Computed properties of MgTiZnPt (F-43m)

MgTiZnPt was built from MgTiIrPt (I-4m2) by replacing Ir by Zn.

Our DFT code relaxed the cell in r2SCAN, with our DFT code's soft PAW datasets, plane waves to 500 eV, Gaussian smearing of 0.1 eV. A copy was also relaxed with PBEsol (our DFT code).

Computing times, on virtual CPUs of a shared AMD EPYC server
Method | k-points | One run
r2SCAN (our DFT code) | 13×13×13 | 91 s on 1 CPU
PBEsol (our DFT code) | 13×13×13 | 30 s on 1 CPU
OFR2 (VASP) | 13×13×13 | not given
r2SCAN+SOC (our DFT code) | 13×13×13 | 99 s on 1 CPU
HSE06 (our DFT code) | 11×11×11 | 52 s on 8 CPUs
HISS (our DFT code) | 11×11×11 | 54 s on 8 CPUs
PBEsol+DMFT (w2dynamics) | 16×16×16 | not given
One run is the wall time to compute the 4-atom cell from scratch, at fixed geometry with those k-points, plus any analysis of its bands, orbitals and charges, which differs between methods. DMFT's k-points and times are for primitive cells, which can have fewer atoms, and one run covers its bands and all the iterations of its loop.

The plasma energy is the unscreened one, from the bands' slopes on the Fermi surface, which was sampled on a fine grid of its own, and not on the k-mesh. It is not the plasmon's energy, which is shifted by transitions between bands. Among metals that have been measured, Drude fits to optical data mostly come within 10% of such values for simple and noble metals. They are up to about 40% lower for transition metals and their compounds, and lower still for strongly correlated ones. Spin-orbit coupling can matter with Pt: in tests on metals with 5d elements, it lowered the plasma energy by 5% typically and 17% at most. The resistivity is only the part that phonons cause in a perfect, ordered crystal, by the Boltzmann equation with harmonic phonons and no thermal expansion. In tests, half of 74 compounds measured 1.1 to 2 times r2SCAN's value, or 1.2 to 2.1 times PBEsol's, in part from their defects. A quarter measured more, carbides often several times as much, and a few about a third less than was computed. Spin-orbit coupling is left out, and can matter with Pt: in tests with Ta, W, Re, Ir and Pt, leaving it out put the resistivity 4 to 36% low.

Cubic, F-43m (No. 216), with a = 6.284 Å
Mg 4a (0, 0, 0)
Ti 4b (0, 0, 1/2)
Zn 4c (1/4, 1/4, 1/4)
Pt 4d (1/4, 1/4, 3/4)

Formation energy (eV/atom): r2SCAN gives −0.633, PBEsol gives −0.577
Volume per atom (Å³): r2SCAN gives 15.51, PBEsol gives 15.29
Resistivity from phonons at 300 K (mean over directions), in μΩ cm: r2SCAN gives 64.5, PBEsol gives 59.9
Drude plasma energy (mean over directions), in eV: r2SCAN gives 2.59, PBEsol gives 2.49

It has no band gap in r2SCAN. It has none in HSE06 or HISS either. Dynamical mean-field theory (PBEsol+DMFT in w2dynamics; U = 3.7 eV and J = 0.57 eV on Ti d) describes the paramagnet at 600 K. Such results depend on U and J. The paramagnet is a Fermi liquid. It has a mass enhancement of 1.2 and no large unscreened d moment.

At 0 K, r2SCAN finds no imaginary vibration in a supercell of 256 atoms, though the machine-learned potential MACE-MPA-0 finds a vibration that is very soft or unstable.